Relaxed structures: Al8C3N4

Hydrostatic pressure was applied to Al8C3N4. The atoms and the lattice relaxed at each pressure.

Al8C3N4 (R-3m), at 2.5 GPa, relaxed in PBEsol (Quantum ESPRESSO):
{"group": "R-3m", "cell": {"a": 3.201, "c": 55.223}, "sites": [["Al", "6c", 0, 0, 0.0627], ["Al", "6c", 0, 0, 0.1501], ["Al", "6c", 0, 0, 0.2252], ["Al", "6c", 0, 0, 0.3157], ["C", "3a", 0, 0, 0], ["C", "6c", 0, 0, 0.19], ["N", "6c", 0, 0, 0.096], ["N", "6c", 0, 0, 0.2824]]}

Al8C3N4 (R-3m), at 5 GPa, relaxed in PBEsol (Quantum ESPRESSO):
{"group": "R-3m", "cell": {"a": 3.188, "c": 54.98}, "sites": [["Al", "6c", 0, 0, 0.0627], ["Al", "6c", 0, 0, 0.1501], ["Al", "6c", 0, 0, 0.2252], ["Al", "6c", 0, 0, 0.3157], ["C", "3a", 0, 0, 0], ["C", "6c", 0, 0, 0.19], ["N", "6c", 0, 0, 0.096], ["N", "6c", 0, 0, 0.2824]]}

Al8C3N4 (R-3m), at 10 GPa, relaxed in PBEsol (Quantum ESPRESSO):
{"group": "R-3m", "cell": {"a": 3.162, "c": 54.529}, "sites": [["Al", "6c", 0, 0, 0.0627], ["Al", "6c", 0, 0, 0.1501], ["Al", "6c", 0, 0, 0.2252], ["Al", "6c", 0, 0, 0.3157], ["C", "3a", 0, 0, 0], ["C", "6c", 0, 0, 0.19], ["N", "6c", 0, 0, 0.0961], ["N", "6c", 0, 0, 0.2823]]}
